Ag2ZnGeSe2Te2 (C2)

This crystal was derived from Ag2CdGeSe2Te2 (C2) by replacing Cd by Zn.

The geometry is from r2SCAN (our DFT code, 500 eV cutoff) under symmetry constraints. Single-point runs followed with G0W0@r2SCAN (VASP). Values from PBEsol (our DFT code) follow a separate relaxation.

Computing times, on virtual CPUs of a shared AMD EPYC server
Method | k-points | One run
r2SCAN (our DFT code) | 4×4×4 | 77 s on 1 CPU
PBEsol (our DFT code) | 4×4×4 | 46 s on 1 CPU
TASK (VASP) | 4×4×4 | not given
r2SCAN+SOC (our DFT code) | 4×4×4 | 1.9 min on 2 CPUs
HSE06 (our DFT code) | 3×3×3 | 2.2 min on 1 CPU
HISS (our DFT code) | 3×3×3 | 2.1 min on 1 CPU
G0W0@r2SCAN (VASP) | 3×3×3 | not given
evGW0@r2SCAN (VASP) | 2×2×2 | not given
One run is the wall time to compute the 8-atom cell from scratch, at fixed geometry with those k-points, plus any analysis of its bands, orbitals and charges, which differs between methods. Semilocal runs correct the energies, forces and stresses of HSE06 (our DFT code) and HISS (our DFT code) for a coarse k-mesh, and a single run's time leaves them out.

The G0W0@r2SCAN gap is rough, as its basis and k-mesh aren't fully converged. Spin-orbit coupling is left out of the properties listed below, though the crystal holds Te.

data_Ag2ZnGeSe2Te2
_symmetry_space_group_name_H-M 'C2'
_symmetry_Int_Tables_number 5
_cell_length_a 14.003
_cell_length_b 5.891
_cell_length_c 5.866
_cell_angle_alpha 90
_cell_angle_beta 114.24
_cell_angle_gamma 90
loop_
_atom_site_label
_atom_site_fract_x
_atom_site_fract_y
_atom_site_fract_z
Ge1 0 0.025 0.5
Se1 0.1093 0.2506 0.3613
Ag1 0.2507 0.4971 0.7157
Zn1 0 0.4945 0
Te1 0.3778 0.2611 0.138

Property | r2SCAN | G0W0@r2SCAN | PBEsol
Band gap (eV) | 0.12 | 0.32 | 0.00
Formation energy (eV/atom) | −0.272 | n/a | −0.172
Volume per atom (Å³) | 27.57 | n/a | 26.84
Bulk modulus (GPa) | n/a | n/a | 52
Shear modulus (GPa) | n/a | n/a | 16

The r2SCAN gap is so narrow that the bands may be crossed or inverted. The self-consistent evGW0@r2SCAN in the program VASP gives a band gap of 0.31 eV. The hybrid HISS in our DFT code disagrees on the band gap, giving 1.00 eV. The hybrid HSE06 in our DFT code disagrees on the band gap, giving 0.60 eV.

At 0 K, r2SCAN finds no imaginary vibration at the zone centre.